Relaxed structures: Cd3SSe2

In Cd3SSe2, every Cd atom was replaced by Zn or Hg. Each began in the structure of Cd3SSe2, and the atoms and the lattice relaxed within its symmetry.

Cd3SSe2 (P3m1), relaxed in LDA (VASP):
{"group": "P3m1", "cell": {"a": 4.203, "c": 20.599}, "sites": [["Cd", "1a", 0, 0, 0.1623], ["Cd", "1a", 0, 0, 0.5047], ["Cd", "1a", 0, 0, 0.8333], ["Cd", "1c", "2/3", "1/3", 0.3335], ["Cd", "1c", "2/3", "1/3", 0.676], ["Cd", "1c", "2/3", "1/3", 0.9908], ["S", "1a", 0, 0, 0.9552], ["S", "1c", "2/3", "1/3", 0.7976], ["Se", "1a", 0, 0, 0.289], ["Se", "1a", 0, 0, 0.6314], ["Se", "1c", "2/3", "1/3", 0.1178], ["Se", "1c", "2/3", "1/3", 0.4602]]}

Cd3SSe2 (P3m1), relaxed in SOGGA (VASP):
{"group": "P3m1", "cell": {"a": 4.234, "c": 20.701}, "sites": [["Cd", "1a", 0, 0, 0.1621], ["Cd", "1a", 0, 0, 0.5047], ["Cd", "1a", 0, 0, 0.8332], ["Cd", "1c", "2/3", "1/3", 0.3334], ["Cd", "1c", "2/3", "1/3", 0.6761], ["Cd", "1c", "2/3", "1/3", 0.9905], ["S", "1a", 0, 0, 0.9552], ["S", "1c", "2/3", "1/3", 0.7978], ["Se", "1a", 0, 0, 0.289], ["Se", "1a", 0, 0, 0.6316], ["Se", "1c", "2/3", "1/3", 0.1178], ["Se", "1c", "2/3", "1/3", 0.4603]]}

Zn3SSe2 (P3m1), relaxed in LDA (VASP):
{"group": "P3m1", "cell": {"a": 3.874, "c": 19.116}, "sites": [["S", "1a", 0, 0, 0.9545], ["S", "1c", "2/3", "1/3", 0.7967], ["Se", "1a", 0, 0, 0.289], ["Se", "1a", 0, 0, 0.6311], ["Se", "1c", "2/3", "1/3", 0.1179], ["Se", "1c", "2/3", "1/3", 0.4601], ["Zn", "1a", 0, 0, 0.1627], ["Zn", "1a", 0, 0, 0.5049], ["Zn", "1a", 0, 0, 0.8337], ["Zn", "1c", "2/3", "1/3", 0.3338], ["Zn", "1c", "2/3", "1/3", 0.6764], ["Zn", "1c", "2/3", "1/3", 0.9911]]}

Zn3SSe2 (P3m1), relaxed in SOGGA (VASP):
{"group": "P3m1", "cell": {"a": 3.901, "c": 19.226}, "sites": [["S", "1a", 0, 0, 0.9545], ["S", "1c", "2/3", "1/3", 0.797], ["Se", "1a", 0, 0, 0.2889], ["Se", "1a", 0, 0, 0.6313], ["Se", "1c", "2/3", "1/3", 0.1178], ["Se", "1c", "2/3", "1/3", 0.4601], ["Zn", "1a", 0, 0, 0.1626], ["Zn", "1a", 0, 0, 0.5049], ["Zn", "1a", 0, 0, 0.8336], ["Zn", "1c", "2/3", "1/3", 0.3337], ["Zn", "1c", "2/3", "1/3", 0.6766], ["Zn", "1c", "2/3", "1/3", 0.9908]]}

Hg3SSe2 (P3m1), relaxed in SOGGA (VASP):
{"group": "P3m1", "cell": {"a": 4.265, "c": 20.927}, "sites": [["Hg", "1a", 0, 0, 0.1624], ["Hg", "1a", 0, 0, 0.5049], ["Hg", "1a", 0, 0, 0.833], ["Hg", "1c", "2/3", "1/3", 0.3337], ["Hg", "1c", "2/3", "1/3", 0.6762], ["Hg", "1c", "2/3", "1/3", 0.9904], ["S", "1a", 0, 0, 0.9553], ["S", "1c", "2/3", "1/3", 0.7976], ["Se", "1a", 0, 0, 0.289], ["Se", "1a", 0, 0, 0.6312], ["Se", "1c", "2/3", "1/3", 0.1179], ["Se", "1c", "2/3", "1/3", 0.4601]]}

Hg3SSe2 (P3m1), held on the lattice of Cd3SSe2, relaxed in SOGGA (VASP):
{"group": "P3m1", "cell": {"a": 4.234, "c": 20.702}, "sites": [["Hg", "1a", 0, 0, 0.1621], ["Hg", "1a", 0, 0, 0.5049], ["Hg", "1a", 0, 0, 0.8328], ["Hg", "1c", "2/3", "1/3", 0.3336], ["Hg", "1c", "2/3", "1/3", 0.6763], ["Hg", "1c", "2/3", "1/3", 0.99], ["S", "1a", 0, 0, 0.9556], ["S", "1c", "2/3", "1/3", 0.7981], ["Se", "1a", 0, 0, 0.2889], ["Se", "1a", 0, 0, 0.6314], ["Se", "1c", "2/3", "1/3", 0.1178], ["Se", "1c", "2/3", "1/3", 0.4602]]}
